Relaxed structures: InAs

Films of InAs with (10-10) faces were cut to different thicknesses. Each has the bulk's composition, and bare surfaces. The in-plane lattice was held at the bulk's, and all atoms relaxed.

InAs (P63mc), relaxed in PBEsol+D3 (SIESTA):
{"group": "P6_3mc", "cell": {"a": 4.296, "c": 7.054}, "sites": [["As", "2b", "1/3", "2/3", 0.1251], ["In", "2b", "1/3", "2/3", 0.4994]]}

The (10-10) surface of InAs (P63mc), 3.7 Å film, relaxed in r2SCAN (VASP):
4
Lattice="4.3109 0 0 0 7.0848 0 0 0 14.2407" pbc="T T F"
As 2.155 6.045 6.131
In 0 0.158 6.987
In 2.155 3.7 7.254
As 0 2.502 8.109

The (10-10) surface of InAs (P63mc), 3.7 Å film, relaxed in PBEsol+D3 (SIESTA):
4
Lattice="4.2959 0 0 0 7.0541 0 0 0 14.2407" pbc="T T F"
As 2.148 6.018 6.056
In 0 0.158 6.987
In 2.148 3.685 7.254
As 0 2.491 8.184

The (10-10) surface of InAs (P63mc), 7.4 Å film, relaxed in r2SCAN (VASP):
8
Lattice="4.3109 0 0 0 7.0848 0 0 0 17.9627" pbc="T T F"
As 2.155 6.233 6.176
In 2.155 3.841 7.089
In 0 6.89 7.574
As 0 2.526 7.794
As 0 6.068 10.168
In 0 3.348 10.389
In 2.155 0.299 10.873
As 2.155 2.691 11.786

The (10-10) surface of InAs (P63mc), 7.4 Å film, relaxed in PBEsol+D3 (SIESTA):
8
Lattice="4.2959 0 0 0 7.0541 0 0 0 17.9627" pbc="T T F"
As 2.148 6.226 6.131
In 2.148 3.844 7.109
In 0 6.836 7.567
As 0 2.5 7.817
As 0 6.027 10.146
In 0 3.309 10.395
In 2.148 0.316 10.854
As 2.148 2.699 11.832

The (10-10) surface of InAs (P63mc), 11.2 Å film, relaxed in r2SCAN (VASP):
12
Lattice="4.3109 0 0 0 7.0848 0 0 0 21.6847" pbc="T T F"
As 2.155 6.285 6.183
In 2.155 3.886 7.057
In 0 6.923 7.594
As 0 2.555 7.754
As 0 6.125 10.155
In 0 3.461 10.289
In 2.155 7.003 11.396
As 2.155 2.583 11.53
As 2.155 6.098 13.931
In 2.155 3.381 14.091
In 0 0.344 14.627
As 0 2.742 15.502

The (10-10) surface of InAs (P63mc), 11.2 Å film, relaxed in PBEsol+D3 (SIESTA):
12
Lattice="4.2959 0 0 0 7.0541 0 0 0 21.6847" pbc="T T F"
As 2.148 6.277 6.147
In 2.148 3.889 7.093
In 0 6.878 7.588
As 0 2.533 7.783
As 0 6.093 10.137
In 0 3.438 10.302
In 2.148 6.965 11.383
As 2.148 2.566 11.548
As 2.148 6.06 13.902
In 2.148 3.351 14.097
In 0 0.362 14.592
As 0 2.75 15.538

The (10-10) surface of InAs (P63mc), 14.9 Å film, relaxed in r2SCAN (VASP):
16
Lattice="4.3109 0 0 0 7.0848 0 0 0 25.4068" pbc="T T F"
As 2.155 6.31 6.186
In 2.155 3.909 7.048
In 0 6.939 7.603
As 0 2.574 7.738
As 0 6.152 10.164
In 0 3.494 10.264
In 2.155 7.016 11.418
As 2.155 2.589 11.49
As 2.155 6.131 13.916
In 2.155 3.473 13.989
In 0 7.036 15.143
As 0 2.609 15.243
As 0 6.116 17.668
In 0 3.396 17.804
In 2.155 0.366 18.358
As 2.155 2.767 19.221

The (10-10) surface of InAs (P63mc), 14.9 Å film, relaxed in PBEsol+D3 (SIESTA):
16
Lattice="4.2959 0 0 0 7.0541 0 0 0 25.4068" pbc="T T F"
As 2.148 6.306 6.157
In 2.148 3.912 7.085
In 0 6.895 7.605
As 0 2.553 7.77
As 0 6.12 10.155
In 0 3.47 10.281
In 2.148 6.983 11.408
As 2.148 2.574 11.511
As 2.148 6.101 13.896
In 2.148 3.456 13.999
In 0 6.997 15.126
As 0 2.592 15.252
As 0 6.08 17.637
In 0 3.368 17.802
In 2.148 0.385 18.322
As 2.148 2.778 19.249
